Crystal record: La2ZrTiSi2 (P-4m2)

La2ZrTiSi2 was modelled from LaZrSi (P4/nmm) by replacing 50% of the Zr by Ti in an ordered pattern.

Method
The geometry is from r2SCAN (VASP, 500 eV cutoff) under symmetry constraints. Single-point runs followed with BEEF-vdW (VASP). Values from PBEsol (VASP) and the machine-learned potential MACE-MPA-0 follow a separate relaxation.

Computing times, on virtual CPUs of a shared Intel Xeon server
Method | k-points | One run
r2SCAN (VASP) | 9×9×5 | not given
PBEsol (VASP) | 9×9×5 | not given
BEEF-vdW (VASP) | 9×9×5 | not given
rSCAN (VASP) | 9×9×5 | not given
MACE-MPA-0 | n/a | under 1 s on 1 CPU
PBEsol+DMFT (w2dynamics) | 8×8×4 | 5.6 min on 8 CPUs
One run is the wall time to compute the 6-atom cell from scratch, at fixed geometry with those k-points, plus any analysis of its bands, orbitals and charges, which differs between methods. DMFT's k-points and times are for primitive cells, which can have fewer atoms, and one run covers its bands and all the iterations of its loop.

BEEF-vdW is a GGA with nonlocal correlation for dispersion forces, fitted with surface chemistry in mind. The density of states is a broadened average over interpolated bands, and can be 20% or more from the value at the Fermi level itself. The k-mesh alone can make changes of about 3% in the density of states, so its trend here is hardly resolved.

Properties
Property | r2SCAN | PBEsol | MACE-MPA-0 | BEEF-vdW
Formation energy (eV/atom) | −0.627 | −0.604 | −0.600 | n/a
Volume per atom (Å³) | 23.95 | 22.85 | 23.15 | n/a
Bulk modulus (GPa) | n/a | n/a | 56 | n/a
Density of states within 0.4 eV of E_F (states/eV per atom) | 1.11 | 1.18 | n/a | 1.25

It has no band gap in r2SCAN, and the states at the Fermi level are mainly Ti d, La d and Zr d. r2SCAN in the program GPAW has no result, as it didn't converge within the allowed steps. Dynamical mean-field theory (PBEsol+DMFT in w2dynamics; U = 3.7 eV and J = 0.57 eV on Ti d; no 4f states) describes the paramagnet at 600 K. Such results depend on U and J. The paramagnet is a Fermi liquid. It has a mass enhancement of 1.1 and no large unscreened d moment.

Stability
At 0 K, MACE-MPA-0 finds no imaginary vibration in a supercell of 24 atoms.

Structure
{"space_group": "P-4m2 (No. 115)", "abc_angstrom": [4.235, 4.235, 8.009], "angles": [90, 90, 90], "sites": [["Si", "2g", 0.5, 0, 0.2219], ["Ti", "1a", 0, 0, 0], ["Zr", "1b", 0.5, 0.5, 0], ["La", "2g", 0, 0.5, 0.3526]]}